Relaxed structures: MgLa2TiO6

One point defect at a time was put into MgLa2TiO6: O vacancy (5-fold site); Mg-on-La antisite; O interstitial. The perfect cell has 30 atoms. Its lattice was held, and the atoms relaxed.

A neutral O vacancy (5-fold site) in MgLa2TiO6 (C2/m), 30-atom cell, relaxed in HSE06:
29
Lattice="-3.2196 0 4.5524 6.3902 0 4.5494 4.8049 8.2856 -0.0015" pbc="T T T"
Mg 0.009 0 0.013
La 1.57 2.798 1.182
O 4.245 4.149 1.4
O 4.283 6.867 1.383
Ti 3.206 5.527 2.289
O 2.114 1.359 3.129
O 6.919 6.927 3.128
O 2.098 4.197 3.188
O 2.137 6.892 3.176
La 0.052 0 3.34
La 4.829 2.746 3.378
O 4.485 0 3.792
O -0.339 2.766 3.759
O 4.465 5.519 3.758
Mg 1.578 2.757 4.547
Mg 6.383 5.528 4.546
O 3.503 2.739 5.339
O 8.308 5.547 5.338
La 3.162 0 5.741
La 3.155 5.488 5.733
O 1.022 1.333 5.902
O 5.868 1.419 5.933
O 5.827 6.953 5.9
O 5.831 4.137 5.951
Ti -0.011 0 6.83
Ti 4.792 2.759 6.839
O 3.723 1.393 7.727
O 3.684 4.089 7.739
La 6.414 5.539 7.929

A neutral O vacancy (5-fold site) in MgLa2TiO6 (C2/m), 30-atom cell, relaxed in PBEsol:
29
Lattice="-3.217 0 4.5497 6.3596 0 4.5286 4.7883 8.2603 -0.0106" pbc="T T T"
La 1.562 2.806 1.174
O 4.234 4.128 1.391
O 4.267 6.852 1.364
Ti 3.209 0 2.296
Ti 3.194 5.513 2.277
O 2.093 1.357 3.113
O 6.881 6.903 3.103
O 2.075 4.183 3.18
O 2.117 6.879 3.164
La 0.043 0 3.321
La 4.81 2.744 3.365
O 4.46 0 3.775
O -0.344 2.751 3.766
O 4.444 5.509 3.755
Mg 1.563 2.745 4.535
Mg 6.352 5.515 4.524
Mg -3.188 0 4.569
O 3.476 2.735 5.308
O 8.265 5.525 5.297
La 3.138 0 5.732
La 3.133 5.454 5.713
O 1.009 1.328 5.889
O 5.838 1.409 5.903
O 5.806 4.132 5.93
O 5.797 6.932 5.879
Ti 4.765 2.747 6.816
O 3.689 1.381 7.703
O 3.646 4.077 7.719
La 6.381 5.516 7.904

A neutral O vacancy (5-fold site) in MgLa2TiO6 (C2/m), 30-atom cell, relaxed in r2SCAN:
29
Lattice="-3.2309 0 4.5655 6.3952 0 4.5502 4.8131 8.3062 -0.0077" pbc="T T T"
Mg 0.007 0 0.014
La 1.575 2.808 1.176
O 4.244 4.157 1.384
O 4.281 6.89 1.368
Ti 3.215 0 2.291
Ti 3.211 5.543 2.288
O 2.119 1.364 3.142
O 6.932 6.942 3.134
O 2.105 4.204 3.2
O 2.147 6.914 3.195
La 0.041 0 3.354
La 4.83 2.762 3.386
O 4.497 0 3.786
O -0.33 2.778 3.763
O 4.483 5.529 3.755
Mg 6.388 5.543 4.546
Mg 1.575 2.763 4.553
O 3.487 2.742 5.348
O 8.3 5.565 5.34
La 3.162 0 5.746
La 3.158 5.498 5.734
O 1.003 1.338 5.901
O 5.863 1.416 5.925
O 5.826 4.149 5.942
O 5.816 6.968 5.893
Ti 4.793 2.763 6.846
O 3.73 1.392 7.753
O 3.688 4.102 7.758
La 6.412 5.545 7.944

A neutral O vacancy (5-fold site) in MgLa2TiO6 (C2/m), 30-atom cell, relaxed in r2SCAN+D3(BJ)-ATM:
29
Lattice="-3.2249 0 4.5561 6.3757 0 4.5354 4.8003 8.284 -0.0103" pbc="T T T"
Mg 0.01 0 0.017
La 1.571 2.799 1.169
O 4.23 4.146 1.374
O 4.268 6.873 1.361
Ti 3.2 0 2.281
Ti 3.202 5.528 2.28
O 2.112 1.361 3.135
O 6.912 6.923 3.125
O 2.1 4.192 3.193
O 2.146 6.897 3.193
La 0.033 0 3.355
La 4.814 2.753 3.376
O 4.473 5.51 3.742
O 4.487 0 3.771
O -0.327 2.774 3.753
Mg 1.568 2.756 4.54
Mg 6.369 5.528 4.53
O 3.47 2.73 5.335
O 8.27 5.554 5.324
La 3.151 0 5.729
La 3.147 5.485 5.715
O 0.991 1.335 5.88
O 5.843 1.411 5.906
O 5.806 4.138 5.92
O 5.792 6.949 5.87
Ti 4.777 2.756 6.826
O 3.721 1.387 7.739
O 3.676 4.092 7.738
La 6.39 5.531 7.921

A neutral Mg-on-La antisite in MgLa2TiO6 (C2/m), 30-atom cell, spin-polarized, relaxed in HSE06:
30
Lattice="-3.2196 0 4.5524 6.3902 0 4.5494 4.8049 8.2856 -0.0015" pbc="T T T"
Mg 0.001 0 0.028
La 1.565 2.56 1.115
O 4.249 7.006 1.593
Ti 3.221 5.545 2.257
O 2.252 3.937 2.994
Mg -0.01 0 3.2
O 1.881 1.074 3.253
O 2.062 6.717 3.323
O 6.685 7.212 3.252
La 4.847 2.94 3.388
O 4.452 0 3.777
O -0.336 2.938 3.755
O 4.469 5.348 3.754
Mg 1.579 2.728 4.556
Mg 6.384 5.558 4.554
O -1.115 0 5.137
O 3.507 2.569 5.345
O 8.312 5.717 5.343
La 3.251 0 5.746
O 5.941 3.931 5.745
O 1.136 4.355 5.746
La 3.15 5.725 5.666
O 5.835 1.28 6.144
O 0.952 1.48 6.089
O 5.757 6.806 6.087
Ti 0.056 0 6.775
Ti 4.806 2.741 6.808
O 3.837 4.348 7.545
O 3.647 1.569 7.874
La 6.432 5.346 7.939

A neutral Mg-on-La antisite in MgLa2TiO6 (C2/m), 30-atom cell, spin-polarized, relaxed in PBEsol:
30
Lattice="-3.217 0 4.5497 6.3596 0 4.5286 4.7883 8.2603 -0.0106" pbc="T T T"
Mg 0.003 0 0.03
La 1.556 2.549 1.119
O 4.244 6.988 1.579
Ti 3.203 5.532 2.244
O 2.223 3.938 2.99
Mg 0.02 0 3.214
O 1.879 1.13 3.214
O 6.668 7.13 3.204
O 2.034 6.707 3.303
La 4.815 2.925 3.37
O 4.445 5.332 3.748
O 4.425 0 3.78
O -0.343 2.928 3.759
Mg 1.567 2.716 4.538
Mg 6.356 5.544 4.527
O -1.123 0 5.117
O 3.483 2.561 5.318
O 8.271 5.699 5.308
La 3.206 0 5.741
O 5.912 3.928 5.731
O 1.123 4.332 5.742
La 3.128 5.711 5.658
O 5.815 1.272 6.118
O 0.955 1.472 6.072
O 5.744 6.788 6.061
Ti 0.031 0 6.784
Ti 4.774 2.728 6.783
O 3.794 4.322 7.53
O 3.605 1.553 7.842
La 6.387 5.335 7.909

A neutral Mg-on-La antisite in MgLa2TiO6 (C2/m), 30-atom cell, spin-polarized, relaxed in r2SCAN:
30
Lattice="-3.2309 0 4.5655 6.3952 0 4.5502 4.8131 8.3062 -0.0077" pbc="T T T"
Mg 0.008 0 0.027
La 1.569 2.589 1.116
O 4.261 7.024 1.582
Ti 3.226 5.565 2.261
O 2.251 3.952 3.016
Mg 0.006 0 3.203
O 6.697 7.205 3.247
O 1.883 1.101 3.255
O 2.062 6.741 3.328
La 4.845 2.935 3.393
O 4.459 0 3.781
O -0.331 2.938 3.763
O 4.482 5.368 3.755
Mg 1.574 2.733 4.562
Mg 6.387 5.573 4.554
O -1.125 0 5.141
O 8.307 5.72 5.347
O 3.494 2.586 5.354
La 3.236 0 5.743
La 3.152 5.717 5.674
O 5.934 3.953 5.751
O 1.121 4.353 5.759
O 5.843 1.282 6.14
O 0.948 1.483 6.091
O 5.761 6.823 6.083
Ti 0.035 0 6.778
Ti 4.808 2.741 6.819
O 3.833 4.354 7.574
O 3.644 1.565 7.886
La 6.427 5.371 7.951

A neutral Mg-on-La antisite in MgLa2TiO6 (C2/m), 30-atom cell, spin-polarized, relaxed in r2SCAN+D3(BJ)-ATM:
30
Lattice="-3.2249 0 4.5561 6.3757 0 4.5354 4.8003 8.284 -0.0103" pbc="T T T"
Mg 0.01 0 0.028
La 1.566 2.587 1.112
O 4.25 7.006 1.571
Ti 3.216 5.551 2.254
O 2.246 3.944 3.013
Mg 0 0 3.197
O 1.876 1.097 3.247
O 6.676 7.187 3.237
O 2.056 6.727 3.317
La 4.831 2.925 3.384
O 4.473 5.358 3.742
O 4.448 0 3.768
O -0.327 2.927 3.752
Mg 6.367 5.559 4.54
Mg 1.567 2.725 4.55
O -1.126 0 5.126
O 3.477 2.582 5.339
O 8.277 5.702 5.329
La 3.22 0 5.727
O 5.912 3.946 5.733
O 1.112 4.339 5.743
La 3.142 5.697 5.658
O 5.825 1.278 6.117
O 0.94 1.481 6.074
O 5.741 6.803 6.064
Ti 0.029 0 6.761
Ti 4.792 2.733 6.8
O 3.821 4.34 7.559
O 3.631 1.557 7.863
La 6.406 5.359 7.93

A neutral O interstitial in MgLa2TiO6 (C2/m), 30-atom cell, relaxed in HSE06:
31
Lattice="-3.2196 0 4.5524 6.3902 0 4.5494 4.8049 8.2856 -0.0015" pbc="T T T"
La 1.623 2.563 1.138
O 4.493 6.919 1.489
Ti 3.265 5.541 2.233
O 2.067 6.826 3.105
O 7.008 6.864 3.1
O 2.072 1.275 3.201
O 2.283 4.09 3.189
La 4.771 2.747 3.37
La 4.853 8.26 3.366
O 4.498 0.145 3.692
O -0.316 2.874 3.673
O 4.456 5.59 3.7
Mg 6.296 5.496 4.423
Mg 1.574 2.766 4.521
Mg 1.579 8.247 4.538
O 8.788 6.208 5.125
O -1.282 0.036 5.323
O 3.453 2.617 5.342
O 7.96 5.115 5.468
La 3.117 0.163 5.715
La 3.149 5.503 5.677
O 5.684 4.098 5.798
O 1.039 4.24 5.83
O 5.909 6.988 5.833
O 0.922 1.45 5.92
O 5.854 1.397 5.926
Ti 4.754 2.749 6.804
Ti 4.801 8.234 6.834
O 3.604 4.077 7.624
La 6.53 5.375 7.68
O 3.758 1.404 7.764

A neutral O interstitial in MgLa2TiO6 (C2/m), 30-atom cell, relaxed in PBEsol:
31
Lattice="-3.217 0 4.5497 6.3596 0 4.5286 4.7883 8.2603 -0.0106" pbc="T T T"
La 1.603 2.547 1.128
O 4.494 6.892 1.483
Ti 3.239 5.525 2.205
O 2.043 6.817 3.085
O 6.961 6.85 3.091
O 2.05 1.279 3.186
O 2.258 4.071 3.169
La 4.744 2.758 3.353
La 4.833 8.227 3.361
O 4.468 0.156 3.697
O -0.325 2.865 3.682
O 4.428 5.557 3.692
Mg 6.271 5.48 4.404
Mg 1.558 2.755 4.508
Mg 1.556 8.218 4.53
O 8.762 6.226 5.075
O -1.293 0.037 5.308
O 3.435 2.614 5.315
O 7.944 5.104 5.439
La 3.086 0.173 5.709
La 3.127 5.49 5.656
O 5.703 4.053 5.756
O 1.032 4.222 5.811
O 5.876 6.949 5.819
O 0.917 1.443 5.907
O 5.816 1.363 5.929
Ti 4.728 2.733 6.785
Ti 4.769 8.208 6.821
O 3.591 4.088 7.585
La 6.495 5.342 7.649
O 3.704 1.417 7.759

A neutral O interstitial in MgLa2TiO6 (C2/m), 30-atom cell, relaxed in r2SCAN:
31
Lattice="-3.2309 0 4.5655 6.3952 0 4.5502 4.8131 8.3062 -0.0077" pbc="T T T"
La 1.625 2.569 1.134
O 4.498 6.943 1.485
Ti 3.263 5.552 2.229
O 2.07 6.84 3.124
O 7.024 6.873 3.104
O 2.075 1.276 3.218
O 2.29 4.09 3.192
La 4.773 2.761 3.378
La 4.85 8.282 3.372
O 4.513 0.137 3.693
O -0.309 2.875 3.677
O 4.469 5.594 3.695
Mg 6.304 5.512 4.425
Mg 1.569 2.772 4.527
Mg 1.575 8.266 4.546
O 8.797 6.245 5.125
O -1.303 0.03 5.339
O 3.44 2.631 5.352
O 7.964 5.127 5.468
La 3.11 0.17 5.723
La 3.147 5.519 5.676
O 5.689 4.11 5.792
O 1.026 4.253 5.819
O 5.907 7.003 5.825
O 5.849 1.4 5.917
O 0.908 1.459 5.927
Ti 4.755 2.756 6.811
Ti 4.8 8.251 6.844
O 3.61 4.09 7.644
La 6.522 5.389 7.697
O 3.763 1.403 7.782

A neutral O interstitial in MgLa2TiO6 (C2/m), 30-atom cell, relaxed in r2SCAN+D3(BJ)-ATM:
31
Lattice="-3.2249 0 4.5561 6.3757 0 4.5354 4.8003 8.284 -0.0103" pbc="T T T"
La 1.619 2.563 1.129
O 4.484 6.924 1.476
Ti 3.252 5.539 2.218
O 2.065 6.824 3.117
O 7.003 6.853 3.094
O 2.071 1.273 3.212
O 2.285 4.078 3.184
La 4.757 2.758 3.368
La 4.834 8.259 3.364
O 4.502 0.134 3.681
O -0.305 2.867 3.667
O 4.459 5.576 3.682
Mg 6.287 5.498 4.411
Mg 1.562 2.765 4.514
Mg 1.567 8.243 4.535
O 8.764 6.233 5.104
O -1.306 0.027 5.328
O 3.423 2.629 5.339
O 7.942 5.111 5.454
La 3.098 0.173 5.709
La 3.137 5.504 5.656
O 5.672 4.096 5.769
O 1.018 4.241 5.799
O 5.888 6.981 5.805
O 5.825 1.392 5.898
O 0.899 1.456 5.909
Ti 4.74 2.748 6.793
Ti 4.782 8.228 6.826
O 3.602 4.083 7.626
La 6.499 5.375 7.676
O 3.749 1.401 7.768
